Relaxed structures: SbPO4

In SbPO4, one P atom in 4 was replaced by Si, Ge or Sn. All runs used one cell of 24 atoms, in which the atoms and the lattice relaxed.

SbPO4 (P21/m), relaxed in PBE+D3(BJ) (VASP):
{"group": "P2_1/m", "cell": {"a": 4.726, "b": 6.846, "c": 5.051, "beta": 95.91}, "sites": [["O", "2e", 0.1887, 0.75, 0.6757], ["O", "2e", 0.385, 0.25, 0.5622], ["O", "4f", 0.1744, 0.5715, 0.2227], ["P", "2e", 0.2838, 0.75, 0.3869], ["Sb", "2e", 0.1917, 0.25, 0.1692]]}

Si substituting for P in SbPO4 (P21/m), 1 in 4, spin-polarized, relaxed in PBE+D3(BJ) (VASP):
24
Lattice="4.2047 0 4.8938 0 6.8188 0 -5.284 0 5.0328" pbc="T T T"
O 0.651 0.445 0.953
O 0.651 2.964 0.953
O -1.167 5.114 1.613
Si 1.166 1.705 1.892
O -2.033 1.705 2.191
O 1.5 5.114 2.744
P -1.706 5.114 3.091
O 0.549 1.705 3.411
O -1.22 3.905 3.9
O -1.22 6.323 3.9
Sb 3.482 1.705 4.077
Sb -1.266 1.705 4.192
Sb -4.602 5.114 5.82
Sb 0.246 5.114 5.772
O 0.161 0.487 6.066
O 0.161 2.923 6.066
O -1.642 5.114 6.563
P 0.633 1.705 6.881
O -2.5 1.705 7.179
O 0.955 5.114 7.785
P -2.247 5.114 7.999
O 0.07 1.705 8.341
O -1.786 3.919 8.865
O -1.786 6.309 8.865

Ge substituting for P in SbPO4 (P21/m), 1 in 4, spin-polarized, relaxed in PBE+D3(BJ) (VASP):
24
Lattice="4.1958 0 4.9457 0 6.8621 0 -5.2994 0 5.1073" pbc="T T T"
Sb 0.6 5.147 0.738
O 0.565 0.419 0.839
O 0.565 3.012 0.839
O -1.205 5.147 1.669
Ge 1.156 1.716 1.911
O -1.991 1.716 2.267
O 1.458 5.147 2.68
P -1.705 5.147 3.168
O 0.582 1.716 3.574
O -1.217 3.928 3.96
O -1.217 6.365 3.96
Sb -1.275 1.716 4.283
Sb 0.262 5.147 5.913
O 0.203 0.489 6.181
O 0.203 2.942 6.181
O -1.64 5.147 6.668
P 0.668 1.716 6.986
O -2.401 1.716 7.242
O 0.939 5.147 7.925
P -2.316 5.147 8.069
O 0.094 1.716 8.449
O -1.897 3.95 8.962
O -1.897 6.343 8.962
Sb -1.776 1.716 9.209

Sn substituting for P in SbPO4 (P21/m), 1 in 4, spin-polarized, relaxed in PBE+D3(BJ) (VASP):
24
Lattice="4.2821 -0.0138 5.1202 0.0191 6.897 -0.0337 -5.289 -0.0399 5.1844" pbc="T T T"
Sb 0.562 5.378 0.785
O -1.179 5.384 1.795
Sn 1.35 1.89 1.947
O -1.943 1.872 2.358
O 1.512 5.575 2.647
O 2.722 3.497 3.271
P -1.673 5.242 3.304
O 0.55 1.628 3.713
O -1.039 4.037 4.004
O -1.381 6.484 4.138
O 3.476 5.744 4.211
Sb -1.28 1.821 4.351
O -4.637 0.452 5.83
O -4.623 3.28 5.903
Sb 0.42 5.161 6.196
O 0.309 2.915 6.33
O 0.475 0.434 6.473
O -1.489 5.128 6.892
P 0.802 1.743 7.198
O -2.176 1.044 7.489
P -2.368 4.962 8.154
O 1.063 5.038 8.195
O 0.185 1.809 8.645
Sb -1.704 1.6 9.37
